Relaxed structures: K2Cu3Se4O12

In K2Cu3Se4O12, one O atom in 24 (site 5 of 6) was replaced by F, P or Cl. All runs used one cell of 42 atoms, in which the atoms and the lattice relaxed.

K2Cu3Se4O12 (P-1), spin-polarized, relaxed in r2SCAN:
{"group": "P-1", "cell": {"a": 5.434, "b": 7.234, "c": 8.378, "alpha": 96.9, "beta": 108.45, "gamma": 92.81}, "sites": [["Cu", "1a", 0, 0, 0], ["Cu", "2i", 0.3963, 0.7431, 0.7751], ["K", "2i", 0.1476, 0.5793, 0.2881], ["O", "2i", 0.05, 0.7245, 0.6092], ["O", "2i", 0.1149, 0.9706, 0.242], ["O", "2i", 0.2713, 0.7607, 0.9696], ["O", "2i", 0.272, 0.2126, 0.0316], ["O", "2i", 0.3757, 0.3764, 0.7783], ["O", "2i", 0.4433, 0.2786, 0.3995], ["Se", "2i", 0.1989, 0.1352, 0.4192], ["Se", "2i", 0.4274, 0.1881, 0.8734]]}

K2Cu3Se4O12 (P-1), spin-polarized, relaxed in PBEsol:
{"group": "P-1", "cell": {"a": 5.398, "b": 7.359, "c": 8.359, "alpha": 97.68, "beta": 108.09, "gamma": 92.71}, "sites": [["Cu", "1a", 0, 0, 0], ["Cu", "2i", 0.3998, 0.7554, 0.7758], ["K", "2i", 0.1505, 0.5767, 0.2921], ["O", "2i", 0.0531, 0.7223, 0.611], ["O", "2i", 0.1092, 0.9679, 0.2417], ["O", "2i", 0.2689, 0.2083, 0.034], ["O", "2i", 0.2741, 0.7675, 0.9698], ["O", "2i", 0.3705, 0.3613, 0.7733], ["O", "2i", 0.4473, 0.2711, 0.4031], ["Se", "2i", 0.1934, 0.134, 0.4205], ["Se", "2i", 0.4228, 0.1779, 0.8705]]}

F substituting for O (site 5 of 6) in K2Cu3Se4O12 (P-1), 1 in 24, spin-polarized, relaxed in r2SCAN:
42
Lattice="-2.7466 0.9282 -7.9046 5.2508 7.5395 0.0617 5.6566 -7.2373 -0.0551" pbc="T T T"
O 4.086 3.07 -7.852
O 6.605 3.03 -7.792
O -1.308 2.28 -7.682
O 1.166 2.336 -7.671
Se 0.04 -0.728 -6.902
Se 5.48 -0.079 -6.846
O 5.484 -1.591 -6.202
Cu -0.071 2.376 -6.116
Cu 5.378 3.213 -6.06
O 2.784 0.654 -5.983
O 8.125 0.776 -5.974
O 5.331 5.376 -5.987
K 2.897 -2.294 -5.497
K 2.492 5.116 -5.486
O 4.212 -4.724 -4.841
O 1.31 2.612 -4.801
O 3.923 2.841 -4.799
O 6.826 2.861 -4.769
Se 2.722 1.664 -4.6
Se 8.113 1.777 -4.589
Se 0.059 -0.598 -3.313
Se 5.44 -0.436 -3.296
O 1.377 -1.653 -3.074
O 4.195 -1.58 -3.077
O 6.832 -1.41 -3.09
O 3.97 5.898 -3.042
K 5.675 -3.888 -2.425
K 5.258 3.518 -2.358
F 2.897 -4.112 -1.984
O 0.029 0.419 -1.938
O 5.388 0.573 -1.919
Cu 8.236 -1.215 -1.772
Cu 2.785 -1.676 -1.74
O 2.648 2.866 -1.654
Se 2.681 1.344 -1.03
Se 8.107 1.835 -0.951
O 1.548 -1.834 -0.202
O 4.034 -1.766 -0.201
O 7.004 -1.069 -0.223
O 9.464 -1.076 -0.207
Cu 5.412 0.11 0.001
Cu 5.288 7.485 0.051

F substituting for O (site 5 of 6) in K2Cu3Se4O12 (P-1), 1 in 24, spin-polarized, relaxed in PBEsol:
42
Lattice="-2.7302 0.9191 -7.8995 5.216 7.5896 0.0775 5.6353 -7.2966 -0.0748" pbc="T T T"
O 6.541 2.931 -7.774
O 4.034 3.088 -7.844
O -1.314 2.249 -7.678
O 1.15 2.289 -7.663
Se 0.06 -0.749 -6.869
Se 5.476 -0.029 -6.816
O 5.443 -1.534 -6.134
Cu -0.08 2.309 -6.131
Cu 5.338 3.222 -6.1
O 2.819 0.635 -5.982
O 8.042 0.731 -5.967
O 5.314 5.387 -5.943
K 2.909 -2.338 -5.443
K 2.455 5.154 -5.44
O 4.205 -4.812 -4.866
O 1.285 2.591 -4.813
O 3.904 2.896 -4.819
O 6.76 2.882 -4.791
Se 2.731 1.674 -4.606
Se 8.036 1.767 -4.591
Se 0.089 -0.598 -3.317
Se 5.405 -0.437 -3.291
O 1.393 -1.685 -3.06
O 4.179 -1.616 -3.063
O 6.825 -1.39 -3.081
O 3.928 5.974 -3.027
K 5.675 -3.932 -2.489
K 5.195 3.558 -2.389
F 2.921 -4.178 -2.02
O 0.067 0.44 -1.945
O 5.329 0.595 -1.914
Cu 8.211 -1.156 -1.758
Cu 2.784 -1.689 -1.718
O 2.631 2.783 -1.722
Se 2.657 1.267 -1.059
Se 8.021 1.805 -0.972
O 1.549 -1.834 -0.191
O 4.035 -1.778 -0.194
O 9.439 -1.107 -0.206
O 6.989 -1.013 -0.233
Cu 5.379 0.106 0.001
Cu 5.256 7.517 0.061

P substituting for O (site 5 of 6) in K2Cu3Se4O12 (P-1), 1 in 24, spin-polarized, relaxed in PBEsol (doubtful):
42
Lattice="-2.8103 1.3024 -8.0465 5.0533 7.4138 -0.1997 5.8287 -7.3804 0.2673" pbc="T T T"
Cu 2.64 1.265 -7.903
O -1.444 2.677 -7.746
O 1.005 2.815 -7.703
O 3.923 2.76 -7.652
O 6.383 2.966 -7.679
Se 0.052 -0.259 -6.993
Se 5.513 -0.12 -7.006
O 5.61 -1.612 -6.308
O 0.12 -1.735 -6.235
Cu -0.213 2.699 -6.224
Cu 5.196 2.818 -6.186
O 7.997 0.796 -6.098
O 2.678 0.736 -5.998
K 2.417 5.196 -5.813
K 2.813 -2.194 -5.581
O 1.209 2.808 -4.908
O 6.635 2.883 -4.928
O 3.864 2.87 -4.806
Se 7.938 1.777 -4.673
O 4.269 -4.614 -4.629
Se 2.556 1.763 -4.633
O 3.709 6.182 -3.442
Se 0.104 -0.285 -3.347
O 1.338 -1.429 -3.15
Se 5.432 -0.436 -3.23
O 4.202 -1.638 -3.149
O 6.859 -1.389 -3.055
K 4.875 3.821 -2.452
K 6.025 -3.807 -2.111
P 2.912 -4.103 -2.011
O 0.095 0.632 -1.887
Cu 2.849 -1.878 -1.795
Cu 8.268 -1.201 -1.751
O 5.318 0.492 -1.799
O 2.602 2.747 -1.74
Se 2.66 1.287 -0.964
Se 7.997 1.568 -0.932
O 1.694 -1.752 -0.26
O 9.575 -1.374 -0.279
O 7.117 -1.567 -0.235
O 4.201 -1.534 -0.09
Cu 0.021 -0.01 -0.015

Cl substituting for O (site 5 of 6) in K2Cu3Se4O12 (P-1), 1 in 24, spin-polarized, relaxed in r2SCAN:
42
Lattice="-2.8239 1.0317 -8.0073 5.1156 7.4604 0.0554 5.889 -7.4204 -0.0113" pbc="T T T"
Cu 2.624 1.024 -7.978
Cu 2.344 8.418 -7.944
O -1.5 2.514 -7.8
O 0.98 2.743 -7.828
O 4.031 2.409 -7.716
O 6.49 2.536 -7.728
Se 0.065 -0.465 -6.97
Se 5.613 -0.517 -6.916
O 0.168 -1.983 -6.317
Cu -0.21 2.697 -6.275
O 5.682 -2.014 -6.221
Cu 5.314 2.653 -6.055
O 2.635 0.606 -6.046
O 8.205 0.616 -6.002
K 2.517 5.105 -5.57
K 2.871 -2.324 -5.536
O 1.254 2.72 -4.99
O 4.342 -4.727 -4.907
O 3.869 2.671 -4.779
O 6.818 2.673 -4.825
Se 2.527 1.622 -4.679
Se 8.159 1.638 -4.638
Se 0.039 -0.549 -3.317
Se 5.632 -0.5 -3.285
O 4.265 -1.512 -3.152
O 1.384 -1.569 -3.083
O 3.841 5.825 -3.094
O 6.934 -1.572 -3.016
K 5.863 -4.002 -2.626
K 5.085 3.452 -2.46
O -0.056 0.436 -1.926
O 5.567 0.495 -1.895
Cl 2.925 -4.049 -1.793
Cu 2.868 -1.488 -1.788
O 2.469 2.973 -1.781
Cu 8.402 -1.606 -1.708
Se 2.588 1.502 -1.032
Se 8.108 1.274 -0.851
O 7.228 -1.651 -0.154
O 1.675 -1.597 -0.199
O 9.708 -1.527 -0.155
O 4.144 -1.432 -0.22

Cl substituting for O (site 5 of 6) in K2Cu3Se4O12 (P-1), 1 in 24, spin-polarized, relaxed in PBEsol:
42
Lattice="-2.7989 1.1193 -7.9738 5.0824 7.6039 -0.0122 5.8252 -7.5459 0.0579" pbc="T T T"
Cu 2.338 8.65 -7.981
Cu 2.601 1.104 -7.947
O -1.496 2.594 -7.755
O 0.978 2.775 -7.786
O 3.991 2.497 -7.681
O 6.442 2.591 -7.737
Se 0.061 -0.328 -6.901
Se 5.566 -0.328 -6.867
O 0.133 -1.828 -6.19
Cu -0.211 2.69 -6.248
O 5.603 -1.815 -6.134
Cu 5.266 2.647 -6.079
O 2.592 0.655 -6.019
O 8.102 0.679 -5.955
K 2.485 5.234 -5.577
K 2.84 -2.344 -5.469
O 1.238 2.824 -4.972
O 4.308 -4.808 -4.792
O 3.865 2.733 -4.77
O 6.727 2.797 -4.836
Se 2.5 1.696 -4.652
Se 8.053 1.73 -4.599
Se 0.09 -0.531 -3.328
Se 5.58 -0.495 -3.284
O 3.807 6.028 -3.169
O 1.401 -1.608 -3.072
O 4.221 -1.531 -3.135
O 6.899 -1.568 -3.011
K 5.829 -4.002 -2.536
K 5.01 3.614 -2.49
O 0.005 0.476 -1.941
O 5.526 0.522 -1.892
Cu 2.851 -1.545 -1.756
O 2.47 2.892 -1.836
Cl 2.879 -4.074 -1.685
Cu 8.34 -1.458 -1.699
Se 2.567 1.43 -1.052
Se 8.014 1.306 -0.916
O 1.647 -1.57 -0.189
O 7.161 -1.559 -0.172
O 4.115 -1.463 -0.21
O 9.634 -1.496 -0.168
